Relaxed structures: MnFe2Co3Ni6

In MnFe2Co3Ni6, one Fe atom in 4 was replaced by Mo or Ag. All runs used one cell of 24 atoms, in which the atoms and the lattice relaxed.

MnFe2Co3Ni6 (P2/m), spin-polarized, relaxed in PBEsol:
{"group": "P2/m", "cell": {"a": 4.937, "b": 3.477, "c": 7.787, "beta": 107.92}, "sites": [["Co", "1c", 0, 0, 0.5], ["Co", "2n", 0.3311, 0.5, 0.6671], ["Fe", "2m", 0.1661, 0, 0.8285], ["Mn", "1g", 0.5, 0, 0.5], ["Ni", "1b", 0, 0.5, 0], ["Ni", "1e", 0.5, 0.5, 0], ["Ni", "2m", 0.3326, 0, 0.1641], ["Ni", "2n", 0.1676, 0.5, 0.3315]]}

MnFe2Co3Ni6 (P2/m), spin-polarized, relaxed in r2SCAN:
{"group": "P2/m", "cell": {"a": 5.014, "b": 3.51, "c": 7.868, "beta": 107.45}, "sites": [["Co", "1g", 0.5, 0, 0.5], ["Co", "2n", 0.3456, 0.5, 0.6665], ["Fe", "2m", 0.3301, 0, 0.1698], ["Mn", "1c", 0, 0, 0.5], ["Ni", "1b", 0, 0.5, 0], ["Ni", "1e", 0.5, 0.5, 0], ["Ni", "2m", 0.1735, 0, 0.838], ["Ni", "2n", 0.1542, 0.5, 0.3266]]}

Mo substituting for Fe in MnFe2Co3Ni6 (P2/m), 1 in 4, spin-polarized, relaxed in PBEsol:
24
Lattice="-4.9552 3.4984 0.035 -4.9552 -3.4984 0.035 2.4251 0 7.4208" pbc="T T T"
Ni -4.952 -1.736 0.046
Ni -4.952 1.736 0.046
Ni -7.445 -1.736 0.063
Ni -7.445 1.736 0.063
Ni -1.249 0 1.247
Fe -8.681 0 1.345
Ni -6.209 0 1.27
Fe -3.71 0 1.323
Ni -4.984 -1.743 2.507
Co -2.511 -1.744 2.483
Ni -4.984 1.743 2.507
Co -2.511 1.744 2.483
Co -3.735 0 3.744
Mn -1.244 0 3.728
Co -8.688 0 3.757
Mn -6.23 0 3.752
Co -4.977 -1.736 4.999
Ni -2.488 -1.737 4.974
Co -4.977 1.736 4.999
Ni -2.488 1.737 4.974
Mo 1.174 0 6.133
Fe -3.772 0 6.185
Ni -1.299 0 6.233
Ni -6.227 0 6.259

Mo substituting for Fe in MnFe2Co3Ni6 (P2/m), 1 in 4, spin-polarized, relaxed in r2SCAN:
24
Lattice="-5.0364 3.5123 -0.0242 -5.0364 -3.5123 -0.0242 2.5545 0 7.5659" pbc="T T T"
Ni -2.536 -1.766 -0.002
Ni -5.032 -1.741 -0.014
Ni -5.032 1.741 -0.014
Ni -2.536 1.766 -0.002
Ni -6.307 0 1.193
Ni -1.27 0 1.235
Fe -8.834 0 1.261
Fe -3.78 0 1.293
Ni -5.059 -1.75 2.444
Ni -5.059 1.75 2.444
Co -2.556 -1.75 2.496
Co -2.556 1.75 2.496
Co -8.783 0 3.715
Mn -6.281 0 3.73
Co -3.744 0 3.754
Mn -1.209 0 3.771
Co -4.973 -1.729 5.012
Co -4.973 1.729 5.012
Ni -2.445 -1.743 5.063
Ni -2.445 1.743 5.063
Fe -3.743 0 6.239
Ni -6.247 0 6.302
Ni -1.225 0 6.327
Mo 1.296 0 6.26

Ag substituting for Fe in MnFe2Co3Ni6 (P2/m), 1 in 4, spin-polarized, relaxed in PBEsol:
24
Lattice="-4.9707 3.4979 0.0063 -4.9707 -3.4979 0.0063 2.476 0 7.4709" pbc="T T T"
Ni -7.481 -1.708 0.043
Ni -4.945 -1.699 0.044
Ni -7.481 1.708 0.043
Ni -4.945 1.699 0.044
Fe -8.705 0 1.276
Ni -6.223 0 1.255
Fe -3.717 0 1.281
Ni -1.253 0 1.3
Co -2.505 -1.753 2.494
Ni -4.989 -1.739 2.484
Ni -4.989 1.739 2.484
Co -2.505 1.753 2.494
Co -8.701 0 3.701
Mn -6.238 0 3.739
Co -3.747 0 3.727
Mn -1.245 0 3.738
Co -4.976 -1.703 4.944
Co -4.976 1.703 4.944
Ni -2.464 -1.708 4.96
Ni -2.464 1.708 4.96
Ni -6.158 0 6.24
Fe -3.736 0 6.201
Ni -1.284 0 6.242
Ag 1.246 0 6.236

Ag substituting for Fe in MnFe2Co3Ni6 (P2/m), 1 in 4, spin-polarized, relaxed in r2SCAN:
24
Lattice="-5.0505 3.5295 -0.0648 -5.0505 -3.5295 -0.0648 2.6227 0 7.613" pbc="T T T"
Ni -7.6 -1.723 -0.067
Ni -7.6 1.723 -0.067
Ni -5.02 -1.72 -0.028
Ni -5.02 1.72 -0.028
Fe -8.852 0 1.144
Ni -6.314 0 1.154
Fe -3.796 0 1.237
Ni -1.279 0 1.291
Ni -5.071 -1.768 2.418
Ni -5.071 1.768 2.418
Co -2.568 -1.771 2.487
Co -2.568 1.771 2.487
Co -8.793 0 3.653
Mn -6.295 0 3.666
Co -3.743 0 3.715
Mn -1.215 0 3.782
Co -4.933 -1.726 4.966
Ni -2.394 -1.734 5.034
Co -4.933 1.726 4.966
Ni -2.394 1.734 5.034
Ni -6.15 0 6.249
Fe -3.666 0 6.244
Ni -1.186 0 6.33
Ag 1.378 0 6.36
